Relaxed structures: ZnAl2SnO6

In ZnAl2SnO6, every Zn atom was replaced by Mg, Cu or Cd. Each began in the structure of ZnAl2SnO6, and the atoms and the lattice relaxed within its symmetry.

CdAl2SnO6 (P-3m1), held on the lattice of ZnAl2SnO6, relaxed in PBE+D3(BJ) (VASP):
{"group": "P-3m1", "cell": {"a": 3.113, "c": 13.494}, "sites": [["Al", "2d", "1/3", "2/3", 0.7721], ["Cd", "1a", 0, 0, 0], ["O", "2c", 0, 0, 0.2646], ["O", "2d", "1/3", "2/3", 0.5778], ["O", "2d", "1/3", "2/3", 0.8984], ["Sn", "1b", 0, 0, 0.5]]}
